Relaxed structures: TiPtNi3Al5

One point defect at a time was put into TiPtNi3Al5: Ni vacancy (next to 8 Al and 4 Ni); Ni vacancy (next to 8 Al, 2 Ni and 2 Pt). The perfect cell has 30 atoms. Its lattice was held, and the atoms relaxed.

TiPtNi3Al5 (P1), relaxed in r2SCAN:
30
Lattice="-1.9781 -3.8869 4.893 7.1725 -1.9434 -0.4906 5.1945 5.8303 4.4024" pbc="T T T"
Pt 7.083 -1.944 -0.366
Al 2.485 0 1.211
Ti 7.834 0 1.409
Ti 0.661 -1.944 1.9
Al 6.018 -1.944 2.06
Al 6.018 1.943 2.06
Ni 4.705 -3.887 2.508
Ni 4.705 0 2.508
Al 3.044 -1.943 3.089
Al 3.044 1.944 3.089
Ni 8.538 1.944 3.101
Ni 1.365 0 3.591
Al 6.853 0 3.817
Al 6.853 3.887 3.817
Al -0.32 -1.943 4.308
Pt 5.105 -1.944 4.527
Pt 5.105 1.943 4.527
Al 10.53 1.943 4.53
Al 3.358 -3.887 5.021
Al 3.358 0 5.021
Ni 8.951 0 5.049
Ni 8.951 3.887 5.049
Ni 1.778 -1.943 5.539
Al 7.679 -1.943 5.614
Al 7.679 1.944 5.614
Ti 5.856 0 6.302
Al 4.04 1.943 6.953
Ni 2.727 0 7.401
Al 8.239 0 7.492
Ni 6.56 1.944 7.994

TiPtNi3Al5 (P1), relaxed in PBEsol:
30
Lattice="-1.9628 -3.8841 4.8848 7.1407 -1.9421 -0.4802 5.178 5.8262 4.4046" pbc="T T T"
Pt 7.051 -1.942 -0.358
Al 2.467 0 1.216
Ti 7.802 0 1.417
Ti 0.661 -1.942 1.897
Al 6.005 -1.942 2.063
Al 6.005 1.942 2.063
Ni 4.689 -3.884 2.519
Ni 4.689 0 2.519
Al 3.029 -1.942 3.089
Al 3.029 1.942 3.089
Ni 8.504 1.943 3.107
Ni 1.363 0.001 3.587
Al 6.829 0 3.822
Al 6.829 3.884 3.822
Al -0.312 -1.942 4.302
Pt 5.088 -1.942 4.527
Pt 5.088 1.942 4.527
Al 10.495 1.942 4.541
Al 3.354 -3.884 5.021
Al 3.354 0 5.021
Ni 8.92 0 5.054
Ni 8.92 3.884 5.054
Ni 1.779 -1.942 5.534
Al 7.645 -1.942 5.62
Al 7.645 1.942 5.62
Ti 5.839 0 6.301
Al 4.042 1.942 6.948
Ni 2.727 0 7.403
Al 8.207 0 7.494
Ni 6.541 1.943 7.992

A neutral Ni vacancy (next to 8 Al and 4 Ni) in TiPtNi3Al5 (P1), 30-atom cell, relaxed in r2SCAN:
29
Lattice="-1.9781 -3.8869 4.893 7.1725 -1.9434 -0.4906 5.1945 5.8303 4.4024" pbc="T T T"
Pt 7.087 -1.907 -0.364
Al 2.568 0.108 1.165
Ti 7.813 0.041 1.362
Ti 0.67 -1.911 1.856
Al 6.02 -1.941 2.08
Al 5.959 1.931 2.114
Ni 4.723 -3.889 2.503
Ni 4.678 -0.041 2.587
Al 3.002 -1.952 3.065
Ni 8.538 1.936 3.102
Al 3.049 1.954 3.094
Ni 1.378 0.043 3.528
Al 6.874 -0.034 3.813
Al 6.878 3.905 3.803
Al -0.193 -1.928 4.294
Pt 5.101 1.932 4.55
Al 10.535 1.957 4.539
Pt 4.989 -1.965 4.565
Al 3.298 -3.893 5.047
Al 3.316 -0.004 5.043
Ni 8.952 -0.02 5.077
Ni 8.932 3.902 5.064
Al 7.778 -2.039 5.572
Al 7.669 1.93 5.596
Ti 5.837 -0.069 6.264
Al 4.071 1.951 6.964
Ni 2.719 0.04 7.473
Al 8.229 -0.001 7.496
Ni 6.552 1.909 7.945

A neutral Ni vacancy (next to 8 Al and 4 Ni) in TiPtNi3Al5 (P1), 30-atom cell, relaxed in PBEsol:
29
Lattice="-1.9628 -3.8841 4.8848 7.1407 -1.9421 -0.4802 5.178 5.8262 4.4046" pbc="T T T"
Pt 7.056 -1.907 -0.357
Al 2.551 0.11 1.17
Ti 7.782 0.041 1.367
Ti 0.67 -1.909 1.851
Al 6.007 -1.939 2.083
Al 5.941 1.93 2.112
Ni 4.709 -3.887 2.517
Ni 4.66 -0.042 2.599
Al 2.983 -1.951 3.072
Ni 8.503 1.936 3.108
Al 3.033 1.954 3.091
Ni 1.377 0.045 3.521
Al 6.852 -0.032 3.816
Al 6.854 3.9 3.807
Al -0.178 -1.926 4.289
Pt 5.083 1.93 4.548
Pt 4.981 -1.963 4.562
Al 10.497 1.956 4.55
Al 3.293 -3.888 5.048
Al 3.311 -0.007 5.044
Ni 8.921 -0.021 5.086
Ni 8.9 3.9 5.075
Al 7.744 -2.039 5.578
Al 7.634 1.929 5.604
Ti 5.82 -0.07 6.261
Al 4.074 1.949 6.959
Ni 2.717 0.041 7.475
Al 8.197 -0.001 7.499
Ni 6.533 1.904 7.943

A neutral Ni vacancy (next to 8 Al, 2 Ni and 2 Pt) in TiPtNi3Al5 (P1), 30-atom cell, relaxed in r2SCAN:
29
Lattice="-1.9781 -3.8869 4.893 7.1725 -1.9434 -0.4906 5.1945 5.8303 4.4024" pbc="T T T"
Pt 7.081 -1.936 -0.362
Al 2.557 0.012 1.144
Ti 7.864 -0.044 1.453
Ti 0.686 -1.869 1.944
Al 5.907 -1.837 2.092
Al 5.924 1.824 2.093
Ni 4.701 -3.866 2.489
Al 3.088 -1.956 3.075
Ni 8.539 1.911 3.101
Al 3.098 1.961 3.075
Ni 1.461 0.026 3.542
Al 6.79 -0.017 3.837
Al 6.819 3.867 3.828
Al -0.352 -1.908 4.311
Al 10.543 1.945 4.531
Pt 5.097 -1.961 4.575
Pt 5.12 1.952 4.563
Al 3.329 -3.9 5.047
Al 3.383 0.015 5.036
Ni 8.952 3.847 4.973
Ni 8.94 0.005 5.055
Ni 1.8 -1.905 5.432
Al 7.685 -1.95 5.609
Al 7.652 1.939 5.615
Ti 5.835 -0.034 6.329
Al 4.054 1.955 6.974
Ni 2.742 -0.018 7.395
Al 8.236 -0.007 7.485
Ni 6.561 1.948 7.975

A neutral Ni vacancy (next to 8 Al, 2 Ni and 2 Pt) in TiPtNi3Al5 (P1), 30-atom cell, relaxed in PBEsol:
29
Lattice="-1.9628 -3.8841 4.8848 7.1407 -1.9421 -0.4802 5.178 5.8262 4.4046" pbc="T T T"
Pt 7.049 -1.935 -0.352
Al 2.544 0.013 1.152
Ti 7.831 -0.044 1.463
Ti 0.686 -1.865 1.944
Al 5.891 -1.834 2.097
Al 5.907 1.82 2.098
Ni 4.686 -3.864 2.499
Al 3.077 -1.949 3.071
Ni 8.504 1.91 3.108
Al 3.087 1.955 3.073
Ni 1.454 0.025 3.539
Al 6.762 -0.018 3.841
Al 6.796 3.866 3.833
Al -0.345 -1.908 4.308
Al 10.508 1.942 4.542
Pt 5.079 -1.964 4.581
Pt 5.105 1.955 4.565
Al 3.327 -3.897 5.047
Al 3.381 0.016 5.033
Ni 8.923 3.843 4.976
Ni 8.907 0.004 5.058
Ni 1.804 -1.901 5.422
Al 7.65 -1.95 5.616
Al 7.618 1.938 5.624
Ti 5.817 -0.036 6.329
Al 4.057 1.954 6.971
Ni 2.742 -0.018 7.396
Al 8.206 -0.007 7.486
Ni 6.543 1.947 7.974
